Crystal record: PdAg2CuSn2 (Immm)

PdAg2CuSn2 was derived from NiAu2CuSn2 (Immm; itself made from CuAuSn by substitution) by replacing Au by Ag, then replacing Ni by Pd.

The geometry is from PBEsol (VASP, 500 eV cutoff) under symmetry constraints. Values from the machine-learned potential SevenNet-l3i5 follow a separate relaxation.

Computing times, on virtual CPUs of a shared Intel Xeon server
Method | k-points | One run
PBEsol (VASP) | 10×10×10 | 2.7 min on 4 CPUs
r2SCAN (VASP) | 10×10×10 | 7 min on 8 CPUs
SevenNet-l3i5 | n/a | under 1 s on 1 CPU
One run is the wall time to compute the 6-atom cell from scratch, at fixed geometry with those k-points, plus any analysis of its bands, orbitals and charges, which differs between methods.

The density of states is a broadened average over interpolated bands, and can be 20% or more from the value at the Fermi level itself.

Orthorhombic, Immm (No. 71), with a = 3.910 Å, b = 4.254 Å, c = 13.104 Å
Pd 2d (0, 1/2, 0)
Cu 2b (1/2, 0, 0)
Sn 4i (0, 0, 0.3516)
Ag 4i (0, 0, 0.1400)

At 0 K, SevenNet-l3i5 finds almost no stiffness against one strain.

Formation energy (eV/atom): PBEsol gives −0.121, SevenNet-l3i5 gives −0.093
Volume per atom (Å³): PBEsol gives 18.16, SevenNet-l3i5 gives 19.31
Density of states at E_F (states/eV per atom): PBEsol gives 0.36

It has no band gap in PBEsol.